Relaxed structures: In4Ga4SeTe7

In In4Ga4SeTe7, one Ga atom in 8 (site 2 of 4) was replaced by Al, Si or Ge. All runs used one cell of 32 atoms, in which the atoms and the lattice relaxed.

Al substituting for Ga (site 2 of 4) in In4Ga4SeTe7 (Pm), 1 in 8, relaxed in r2SCAN+D3(BJ):
32
Lattice="7.1879 4.1537 0.0015 -7.1879 4.1537 -0.0015 0.003 -4.1537 17.4213" pbc="T T T"
Te -2.387 2.077 1.617
Te -2.412 6.231 1.614
Se 1.209 4.143 1.812
Se -5.978 4.164 1.81
In -1.134 -0.012 3.032
In -1.134 4.166 3.032
In 2.338 6.231 3.012
In 2.344 2.077 3.1
Ga -1.186 0.008 5.64
Ga -4.798 2.077 5.629
Ga -1.186 4.146 5.64
Al 2.382 2.077 5.757
Te 1.194 -0.02 6.911
Te -2.4 2.077 6.859
Te 4.81 2.077 6.877
Te 1.194 4.174 6.911
Te -1.2 0.002 10.392
Te -4.788 2.077 10.381
Te 2.398 2.077 10.38
Te -1.2 4.152 10.392
In 1.203 0 11.846
In 1.203 4.154 11.846
In -2.399 2.077 11.858
In 4.789 2.077 11.854
Ga 1.204 0 14.45
Ga -2.402 2.077 14.462
Ga 4.787 2.077 14.459
Ga 1.204 4.154 14.45
Te 2.387 -2.077 15.688
Te -1.191 -0.001 15.672
Te 5.997 0.001 15.673
Te 2.389 2.077 15.687

Al substituting for Ga (site 2 of 4) in In4Ga4SeTe7 (Pm), 1 in 8, relaxed in rVV10:
32
Lattice="7.3545 4.2497 0.0021 -7.3545 4.2497 -0.0021 0.0046 -4.2497 17.2745" pbc="T T T"
Te -2.44 2.125 1.537
Te -2.473 6.375 1.544
Se 1.242 4.231 1.72
Se -6.113 4.269 1.718
In 2.389 6.375 2.934
In -1.154 -0.012 2.963
In -1.154 4.262 2.963
In 2.397 2.125 3.058
Ga -1.214 0.013 5.625
Ga -4.906 2.125 5.607
Ga -1.214 4.237 5.625
Al 2.435 2.125 5.757
Te 1.227 -0.013 6.917
Te -2.458 2.125 6.871
Te 4.912 2.125 6.879
Te 1.227 4.263 6.917
Te -1.226 0.003 10.236
Te -4.898 2.125 10.223
Te 2.453 2.125 10.226
Te -1.226 4.247 10.236
In 1.232 -0.002 11.71
In -2.455 2.125 11.721
In 4.901 2.125 11.716
In 1.232 4.251 11.71
Ga 1.235 -0.001 14.37
Ga -2.459 2.125 14.38
Ga 4.897 2.125 14.376
Ga 1.235 4.25 14.37
Te 2.441 -2.125 15.635
Te -1.217 -0.001 15.609
Te 6.137 0.001 15.611
Te 2.444 2.125 15.63

Si substituting for Ga (site 2 of 4) in In4Ga4SeTe7 (Pm), 1 in 8, relaxed in r2SCAN+D3(BJ):
32
Lattice="7.1467 4.1869 -0.0056 -7.1467 4.1869 0.0056 -0.0135 -4.1869 17.3174" pbc="T T T"
Te -2.34 2.093 1.538
Te -2.37 6.28 1.638
Se -5.905 4.208 1.858
Se 1.241 4.166 1.852
In -1.129 0.025 3.03
In -4.749 2.093 3.007
In -1.129 4.162 3.03
In 2.363 2.093 3.101
Ga -1.214 0.027 5.637
Ga -4.715 2.093 5.612
Ga -1.214 4.16 5.637
Si 2.248 2.093 5.747
Te 4.663 2.093 6.794
Te 1.225 -0.058 6.859
Te -2.361 2.093 6.908
Te 1.225 4.245 6.859
Te -1.222 -0.005 10.298
Te -4.791 2.093 10.286
Te 2.35 2.093 10.282
Te -1.222 4.192 10.298
In 1.183 -0.001 11.752
In -2.4 2.093 11.756
In 4.74 2.093 11.759
In 1.183 4.188 11.752
Ga 1.183 -0.002 14.359
Ga -2.408 2.093 14.363
Ga 4.737 2.093 14.368
Ga 1.183 4.189 14.359
Te 2.354 -2.093 15.596
Te -1.211 0.004 15.575
Te 5.936 -0.004 15.57
Te 2.347 2.093 15.597

Si substituting for Ga (site 2 of 4) in In4Ga4SeTe7 (Pm), 1 in 8, relaxed in rVV10:
32
Lattice="7.3502 4.2499 -0.0006 -7.3502 4.2499 0.0006 -0.0017 -4.2499 17.2194" pbc="T T T"
Te -2.444 2.125 1.467
Te -2.46 6.375 1.551
Se 1.244 4.223 1.745
Se -6.106 4.276 1.745
In -4.924 2.125 2.942
In -1.174 0.026 2.966
In 2.41 2.125 3.012
In -1.174 4.224 2.966
Ga -1.241 0.054 5.632
Ga -4.861 2.125 5.62
Ga -1.241 4.196 5.632
Si 2.426 2.125 5.716
Te 1.254 0.037 6.894
Te 4.843 2.125 6.857
Te 1.254 4.213 6.894
Te -2.459 2.125 6.956
Te -1.228 -0.006 10.171
Te -4.911 2.125 10.152
Te 2.446 2.125 10.175
Te -1.228 4.255 10.171
In -2.462 2.125 11.65
In 1.227 -0.004 11.659
In 4.893 2.125 11.669
In 1.227 4.254 11.659
Ga -6.12 0.004 14.324
Ga 1.23 -0.004 14.323
Ga -2.467 2.125 14.319
Ga 4.889 2.125 14.335
Te 2.438 -2.125 15.593
Te -1.221 0.008 15.564
Te 6.13 -0.008 15.564
Te 2.431 2.125 15.587

Ge substituting for Ga (site 2 of 4) in In4Ga4SeTe7 (Pm), 1 in 8, spin-polarized, relaxed in r2SCAN+D3(BJ):
32
Lattice="7.2125 4.1632 0.004 -7.2125 4.1632 -0.004 0.0088 -4.1632 17.3726" pbc="T T T"
Te -2.399 2.082 1.616
Te -2.394 6.245 1.594
Se -6.01 4.155 1.792
Se 1.202 4.171 1.796
In -1.14 -0.007 3.031
In 2.352 2.082 3.022
In -1.14 4.171 3.031
In 2.349 6.245 3.015
Ga -1.18 0.002 5.634
Ga -4.828 2.082 5.625
Ga -1.18 4.162 5.634
Ge 2.413 2.082 5.765
Te -2.412 2.082 6.831
Te 1.163 -0.071 6.925
Te 4.922 2.082 6.907
Te 1.163 4.234 6.925
Te -4.799 2.082 10.344
Te 2.411 2.082 10.339
Te -1.201 0.005 10.356
Te -1.201 4.159 10.356
In 1.21 0.001 11.801
In -2.406 2.082 11.82
In 4.808 2.082 11.811
In 1.21 4.162 11.801
Ga 1.21 0.001 14.407
Ga -2.408 2.082 14.423
Ga 4.805 2.082 14.418
Ga 1.21 4.162 14.407
Te 2.395 -2.082 15.642
Te -1.191 -0.003 15.626
Te 6.021 0.003 15.63
Te 2.399 2.082 15.642

Ge substituting for Ga (site 2 of 4) in In4Ga4SeTe7 (Pm), 1 in 8, spin-polarized, relaxed in rVV10:
32
Lattice="7.3706 4.2538 0.0047 -7.3706 4.2538 -0.0047 0.0107 -4.2538 17.2499" pbc="T T T"
Te -2.45 2.127 1.527
Te -2.426 6.381 1.506
Se -6.144 4.236 1.698
Se 1.226 4.272 1.703
In 2.413 2.127 2.908
In -1.167 -0.001 2.98
In -1.167 4.254 2.98
In 2.411 6.381 2.951
Ga -1.216 0.012 5.644
Ga -4.914 2.127 5.617
Ga -1.216 4.242 5.644
Ge 2.453 2.127 5.714
Te 1.215 -0.052 6.948
Te -2.472 2.127 6.886
Te 4.97 2.127 6.932
Te 1.215 4.306 6.948
Te -1.225 0.003 10.215
Te -4.903 2.127 10.192
Te 2.464 2.127 10.194
Te -1.225 4.25 10.215
In 1.243 0 11.687
In -2.461 2.127 11.697
In 4.91 2.127 11.693
In 1.243 4.254 11.687
Ga 1.243 0.001 14.353
Ga -2.466 2.127 14.359
Ga 4.905 2.127 14.356
Ga 1.243 4.253 14.353
Te 2.451 -2.127 15.621
Te -1.22 -0.003 15.586
Te 6.15 0.003 15.591
Te 2.456 2.127 15.619
